Computed properties of Al2Sn3SiO11 (P1)

This crystal was modelled from Al2Si4O11 (P-1) by replacing 75% of the Si by Sn in an ordered pattern.

Our DFT code relaxed the cell in rVV10, with our DFT code's soft PAW datasets, plane waves to 420 eV, Gaussian smearing of 0.02 eV. A copy was also relaxed with the hybrid HSE06+D3(BJ) (our DFT code).

Computing times, on virtual CPUs of a shared AMD EPYC server
Method | k-points | One run
rVV10 (our DFT code) | 5×5×3 | 93 s on 1 CPU
DD-r2SCANH (VASP) | 3×3×2 | not given
HSE06+D3(BJ) (our DFT code) | 4×4×2 | 1.8 min on 2 CPUs
One run is the wall time to compute the 17-atom cell from scratch, at fixed geometry with those k-points, plus any analysis of its bands, orbitals and charges, which differs between methods. One run of DD-r2SCANH (VASP) leaves out the run for its permittivity. Semilocal runs correct the energies, forces and stresses of HSE06+D3(BJ) (our DFT code) for a coarse k-mesh, and a single run's time leaves them out.

An atom moved by 0.9 Å as the cell relaxed, so its bonds may not be those that it was built with. HSE06+D3(BJ) (our DFT code): In tests on layered crystals, this functional made a layer's own lattice about 1% too small, and put the layers about 3% too close. The HSE06+D3(BJ) k-mesh is coarse, which can put its gap about 0.05 eV off. The geometry comes from the rVV10 functional, which tends to make lattice constants too large, by up to about 3%.

The crystal is triclinic (P1). Its primitive cell in fractional coordinates:
a, b, c = 5.455, 5.581, 9.392 Å; α, β, γ = 87°, 83.28°, 61.9°
O 0.0053 0.9889 0.9922
O 0.0186 0.1538 0.3882
O 0.9222 0.8316 0.6331
O 0.1146 0.4795 0.8809
O 0.8863 0.5004 0.1056
O 0.3841 0.1484 0.6065
O 0.724 0.8078 0.3852
O 0.5794 0.6042 0.6521
O 0.3697 0.4916 0.3657
O 0.4573 0.0562 0.119
O 0.5468 0.9353 0.8643
Al 0.1815 0.1779 0.994
Al 0.813 0.8146 0.998
Sn 0.2651 0.5199 0.6851
Sn 0.7336 0.4851 0.3051
Sn 0.389 0.1313 0.3354
Si 0.6094 0.8737 0.6897

Method | Band gap (eV) | Formation energy (eV/atom) | Volume per atom (Å³) | Bulk modulus (GPa)
rVV10 | 0.89 | −2.124 | 14.74 | 38
HSE06+D3(BJ) | 3.09 | −2.087 | 14.12 | n/a

In rVV10 the gap is direct; the valence edge is mainly O p; the conduction edge is mainly Sn s and O p. The hybrid DD-r2SCANH in the program VASP disagrees on the band gap, giving 4.24 eV. rVV10 in the program VASP has no result, as its relaxation didn't settle in 14 steps. r2SCAN+D3(BJ) in our DFT code has no result, as its relaxation didn't settle in 14 steps.

At 0 K, rVV10 finds no imaginary vibration at the zone centre.